Relaxed structures: Ga4N2PAs

Shear strain was applied to Ga4N2PAs between [010] and [100]. The strain is the decrease of the right angle between them, in hundredths of a radian. Indices refer to the conventional cell of the ordered crystal (Cm). On the hexagonal axes of the simpler crystal in which P and As aren't told apart, [010] is of the type <11-20>. Only the atoms relaxed in the strained cells.

Ga4N2PAs (Cm), relaxed in r2SCAN (VASP):
{"group": "Cm", "cell": {"a": 13.349, "b": 3.544, "c": 6.169, "beta": 117.52}, "sites": [["As", "2a", 0.4335, 0, 0.1001], ["Ga", "2a", 0.0187, 0.5, 0.8466], ["Ga", "2a", 0.0233, 0, 0.362], ["Ga", "2a", 0.2296, 0, 0.8985], ["Ga", "2a", 0.2342, 0.5, 0.4003], ["N", "2a", 0.1845, 0.5, 0.018], ["N", "2a", 0.1884, 0, 0.5224], ["P", "2a", 0.4359, 0.5, 0.6002]]}

Ga4N2PAs (Cm), relaxed in PBEsol (VASP):
{"group": "Cm", "cell": {"a": 13.353, "b": 3.53, "c": 6.138, "beta": 117.35}, "sites": [["As", "2a", 0.4325, 0, 0.0998], ["Ga", "2a", 0.0198, 0.5, 0.8479], ["Ga", "2a", 0.0248, 0, 0.3637], ["Ga", "2a", 0.2283, 0, 0.8969], ["Ga", "2a", 0.2336, 0.5, 0.3991], ["N", "2a", 0.1847, 0.5, 0.0182], ["N", "2a", 0.189, 0, 0.5225], ["P", "2a", 0.4354, 0.5, 0.5999]]}

Ga4N2PAs (Cm), +1.12% shear strain between [010] and [100], relaxed in r2SCAN (VASP):
8
Lattice="-3.5448 -0.0197 -0.0001 -0.0159 -2.8335 -5.4795 1.7348 -6.6631 -0.0197" pbc="T T T"
N -1.8 -5.256 -5.388
As -0.049 -8.336 -4.948
Ga -0.012 -2.117 -3.497
Ga -1.794 -4.834 -3.296
N -0.019 -3.868 -2.625
P -1.818 -6.96 -2.207
Ga -1.781 -0.694 -0.841
Ga -0.015 -3.352 -0.566

Ga4N2PAs (Cm), +1.12% shear strain between [010] and [100], relaxed in PBEsol (VASP):
8
Lattice="-3.5303 -0.0198 0 -0.0158 -2.8195 -5.452 1.7278 -6.6667 -0.0007" pbc="T T T"
N -1.792 -5.244 -5.353
As -0.051 -8.313 -4.909
Ga -0.015 -2.125 -3.469
Ga -1.788 -4.823 -3.277
N -0.019 -3.869 -2.603
P -1.808 -6.952 -2.182
Ga -1.773 -0.703 -0.829
Ga -0.012 -3.339 -0.563

Ga4N2PAs (Cm), +2.25% shear strain between [010] and [100], relaxed in r2SCAN (VASP):
8
Lattice="-3.5448 -0.0397 -0.0001 -0.0319 -2.8335 -5.4795 1.6969 -6.6531 -0.0197" pbc="T T T"
N -1.829 -5.265 -5.388
As -0.103 -8.336 -4.948
Ga -0.03 -2.117 -3.497
Ga -1.82 -4.844 -3.297
N -0.039 -3.867 -2.624
P -1.856 -6.969 -2.208
Ga -1.782 -0.704 -0.841
Ga -0.031 -3.353 -0.565

Ga4N2PAs (Cm), +2.25% shear strain between [010] and [100], relaxed in PBEsol (VASP):
8
Lattice="-3.5303 -0.0397 0 -0.0317 -2.8195 -5.452 1.69 -6.6567 -0.0007" pbc="T T T"
N -1.82 -5.255 -5.353
As -0.102 -8.313 -4.909
Ga -0.029 -2.125 -3.469
Ga -1.811 -4.833 -3.277
N -0.038 -3.869 -2.603
P -1.852 -6.961 -2.181
Ga -1.78 -0.714 -0.829
Ga -0.025 -3.339 -0.563

Ga4N2PAs (Cm), +3.38% shear strain between [010] and [100], relaxed in r2SCAN (VASP):
8
Lattice="-3.5448 -0.0596 -0.0002 -0.0479 -2.8335 -5.4795 1.659 -6.6432 -0.0196" pbc="T T T"
N -1.856 -5.275 -5.387
As -0.155 -8.336 -4.948
Ga -0.044 -2.117 -3.497
Ga -1.845 -4.855 -3.297
N -0.058 -3.866 -2.624
P -1.898 -6.979 -2.208
Ga -1.788 -0.714 -0.841
Ga -0.045 -3.353 -0.566

Ga4N2PAs (Cm), +3.38% shear strain between [010] and [100], relaxed in PBEsol (VASP):
8
Lattice="-3.5303 -0.0596 0 -0.0477 -2.8195 -5.452 1.6523 -6.6467 -0.0007" pbc="T T T"
N -1.847 -5.265 -5.352
As -0.153 -8.313 -4.91
Ga -0.044 -2.124 -3.469
Ga -1.834 -4.843 -3.278
N -0.057 -3.868 -2.603
P -1.897 -6.971 -2.181
Ga -1.789 -0.725 -0.829
Ga -0.038 -3.34 -0.564
